Relaxed structures: KAgSb2S4

Films of KAgSb2S4 with (100) faces were cut to different thicknesses. Each has the bulk's composition, and bare surfaces. Indices refer to the conventional cell of the ordered crystal (C2). The in-plane lattice was held at the bulk's, and all atoms relaxed.

KAgSb2S4 (C2), relaxed in r2SCAN:
{"group": "C2", "cell": {"a": 8.283, "b": 9.339, "c": 6.82, "beta": 123.28}, "sites": [["Ag", "2b", 0, 0.0519, 0.5], ["K", "2a", 0, 0.854, 0], ["S", "4c", 0.2151, 0.443, 0.4788], ["S", "4c", 0.2238, 0.5872, 0.9897], ["Sb", "2a", 0, 0.4208, 0], ["Sb", "2b", 0, 0.6128, 0.5]]}

The (100) surface of KAgSb2S4 (C2), 6.8 Å film, relaxed in r2SCAN:
16
Lattice="9.3459 0 0 0 6.8198 0 0 0 19.5251" pbc="T T F"
S 0.473 0.478 6.689
S 8.168 3.78 7.097
K 3.228 6.118 7.799
Sb 0.792 2.683 8.09
Sb 8.432 6.151 8.327
Ag 6.371 2.923 8.525
S 4.447 1.739 9.48
S 0.799 5.076 9.691
S 5.472 5.131 9.834
S 9.12 1.648 10.045
Ag 1.698 0.464 11.001
Sb 3.76 4.055 11.198
Sb 5.465 0.704 11.435
K 7.901 4.089 11.726
S 3.495 6.427 12.428
S 5.146 2.909 12.836

The (100) surface of KAgSb2S4 (C2), 6.8 Å film, relaxed in PBEsol:
16
Lattice="8.9884 0 0 0 6.7718 0 0 0 19.5251" pbc="T T F"
S 0.457 0.455 6.68
S 7.843 3.726 7.086
K 3.167 6.085 7.774
Sb 0.805 2.621 8.118
Sb 8.067 6.075 8.327
Ag 6.085 2.945 8.533
S 4.207 1.774 9.479
S 0.827 5.002 9.686
S 5.322 5.133 9.839
S 8.702 1.589 10.046
Ag 1.591 0.418 10.992
Sb 3.573 4.06 11.198
Sb 5.299 0.742 11.407
K 7.661 4.05 11.751
S 3.349 6.409 12.439
S 4.951 2.908 12.845

The (100) surface of KAgSb2S4 (C2), 10.2 Å film, relaxed in r2SCAN:
24
Lattice="9.3459 0 0 0 6.8198 0 0 0 22.9376" pbc="T T F"
S 0.47 0.434 6.411
S 7.988 3.747 6.853
Sb 0.659 2.671 7.678
K 3.217 6.325 7.91
Sb 8.433 6.153 8.122
Ag 6.389 2.858 8.609
S 0.819 5.18 9.494
S 8.859 1.691 9.586
S 4.45 1.776 9.84
S 5.485 5.127 9.931
Ag 0.681 0.553 11.469
Sb 5.858 0.553 11.469
Sb 3.966 3.963 11.469
K 8.111 3.963 11.469
S 5.485 2.799 13.006
S 4.45 6.15 13.098
S 0.819 2.746 13.444
S 8.859 6.235 13.352
Ag 6.389 5.068 14.328
Sb 8.433 1.773 14.815
K 3.217 1.601 15.028
Sb 0.659 5.255 15.259
S 7.988 4.179 16.084
S 0.47 0.672 16.527

The (100) surface of KAgSb2S4 (C2), 10.2 Å film, relaxed in PBEsol:
24
Lattice="8.9884 0 0 0 6.7718 0 0 0 22.9376" pbc="T T F"
S 0.454 0.399 6.451
S 7.639 3.67 6.916
Sb 0.69 2.639 7.762
K 3.164 6.275 7.87
Sb 8.089 6.057 8.165
Ag 6.083 2.855 8.656
S 0.877 5.058 9.495
S 8.501 1.623 9.641
S 4.215 1.769 9.85
S 5.279 5.088 9.935
Ag 0.67 0.549 11.469
Sb 5.652 0.549 11.469
Sb 3.719 3.935 11.469
K 7.834 3.935 11.469
S 5.279 2.782 13.002
S 4.215 6.101 13.088
S 8.501 6.247 13.297
S 0.877 2.812 13.442
Ag 6.083 5.015 14.282
Sb 8.089 1.813 14.773
K 3.164 1.596 15.068
Sb 0.69 5.231 15.176
S 7.639 4.201 16.021
S 0.454 0.7 16.487

The (100) surface of KAgSb2S4 (C2), 13.6 Å film, relaxed in r2SCAN:
32
Lattice="9.3459 0 0 0 6.8198 0 0 0 26.35" pbc="T T F"
S 0.508 0.412 6.608
S 8.316 3.723 6.951
K 3.204 6.024 7.781
Sb 0.809 2.519 8.033
Sb 8.477 6.023 8.253
Ag 6.544 2.744 8.541
S 4.506 1.547 9.475
S 5.457 4.905 9.683
S 0.864 5.14 9.709
S 8.809 1.658 9.849
Sb 3.888 3.715 11.127
Sb 5.7 0.396 11.282
Ag 0.425 0.047 11.592
K 7.915 4.056 11.649
S 3.957 6.046 12.597
S 5.389 2.618 12.719
S 0.716 3.027 13.631
S 8.63 6.419 13.753
K 3.242 1.589 14.701
Ag 5.098 5.599 14.758
Sb 1.027 5.249 15.068
Sb 8.561 1.93 15.223
S 4.136 3.987 16.501
S 5.537 0.505 16.641
S 0.784 0.74 16.667
S 9.179 4.098 16.875
Ag 1.871 2.901 17.809
Sb 3.804 6.441 18.097
Sb 5.482 3.126 18.317
K 7.877 6.441 18.569
S 3.643 1.923 19.399
S 5.181 5.233 19.742

The (100) surface of KAgSb2S4 (C2), 13.6 Å film, relaxed in PBEsol:
32
Lattice="8.9884 0 0 0 6.7718 0 0 0 26.35" pbc="T T F"
S 0.465 0.391 6.718
S 7.975 3.648 7.109
K 3.139 5.981 7.76
Sb 0.844 2.474 8.2
Sb 8.14 5.972 8.409
Ag 6.217 2.74 8.575
S 4.255 1.594 9.489
S 5.25 4.92 9.732
S 0.946 5.02 9.798
S 8.521 1.536 10.019
Sb 3.635 3.752 11.172
Sb 5.48 0.45 11.299
K 7.597 4.007 11.635
Ag 0.567 6.707 11.68
S 3.726 6.05 12.626
S 5.151 2.64 12.754
S 0.657 2.965 13.596
S 8.22 6.327 13.724
K 3.103 1.598 14.715
Ag 5.061 5.67 14.67
Sb 0.986 5.155 15.051
Sb 8.129 1.853 15.178
S 4.026 4.069 16.331
S 5.44 0.586 16.552
S 0.756 0.685 16.618
S 8.749 4.011 16.861
Ag 1.723 2.865 17.775
Sb 3.645 6.405 17.941
Sb 5.338 3.132 18.15
K 7.633 6.396 18.59
S 3.481 1.958 19.241
S 4.959 5.214 19.632

The (100) surface of KAgSb2S4 (C2), 17.1 Å film, relaxed in r2SCAN:
40
Lattice="9.3459 0 0 0 6.8198 0 0 0 29.7624" pbc="T T F"
S 0.457 0.401 6.428
S 8.128 3.706 6.85
Sb 0.755 2.644 7.833
K 3.167 6.379 7.816
Sb 8.479 6.125 8.133
Ag 6.45 2.837 8.37
S 4.495 1.993 9.505
S 0.85 5.016 9.46
S 9.016 1.554 9.723
S 5.446 5.261 9.835
Sb 5.53 0.568 11.171
Ag 1.104 0.329 11.41
Sb 3.754 4.215 11.381
K 8.001 3.943 11.502
S 3.458 6.663 12.294
S 5.29 3.473 13.102
S 0.908 2.814 13.344
S 8.955 6.248 13.345
K 3.401 1.682 14.881
Sb 8.734 1.682 14.881
Sb 1.122 5.092 14.881
Ag 5.174 5.092 14.881
S 0.908 0.55 16.418
S 8.955 3.936 16.417
S 5.29 6.711 16.661
S 3.458 3.521 17.469
K 8.001 6.241 18.26
Ag 1.104 3.035 18.352
Sb 3.754 5.969 18.381
Sb 5.53 2.796 18.591
S 5.446 4.923 19.928
S 9.016 1.81 20.04
S 4.495 1.371 20.257
S 0.85 5.168 20.302
Ag 6.45 0.527 21.393
Sb 8.479 4.059 21.629
Sb 0.755 0.72 21.93
K 3.167 3.805 21.946
S 8.128 6.478 22.912
S 0.457 2.963 23.334

The (100) surface of KAgSb2S4 (C2), 17.1 Å film, relaxed in PBEsol:
40
Lattice="8.9884 0 0 0 6.7718 0 0 0 29.7624" pbc="T T F"
S 0.438 0.403 6.503
S 7.789 3.671 6.94
K 3.117 6.335 7.834
Sb 0.762 2.605 7.967
Sb 8.119 6.055 8.206
Ag 6.124 2.907 8.472
S 0.891 4.968 9.531
S 4.222 2.025 9.586
S 8.602 1.517 9.826
S 5.276 5.249 9.875
Sb 5.36 0.618 11.228
Ag 1.044 0.332 11.438
Sb 3.537 4.192 11.405
K 7.72 3.945 11.546
S 3.307 6.633 12.357
S 5.102 3.456 13.126
S 0.941 2.811 13.332
S 8.628 6.217 13.358
K 3.339 1.67 14.881
Sb 8.409 1.67 14.881
Sb 1.178 5.056 14.881
Ag 4.883 5.056 14.881
S 0.941 0.529 16.43
S 8.628 3.895 16.404
S 5.102 6.656 16.637
S 3.307 3.48 17.406
K 7.72 6.167 18.217
Ag 1.044 3.008 18.324
Sb 3.537 5.92 18.358
Sb 5.36 2.722 18.535
S 8.602 1.823 19.937
S 5.276 4.864 19.887
S 4.222 1.315 20.176
S 0.891 5.144 20.231
Ag 6.124 0.434 21.291
Sb 8.119 4.057 21.556
Sb 0.762 0.736 21.796
K 3.117 3.777 21.928
S 7.789 6.441 22.823
S 0.438 2.937 23.26
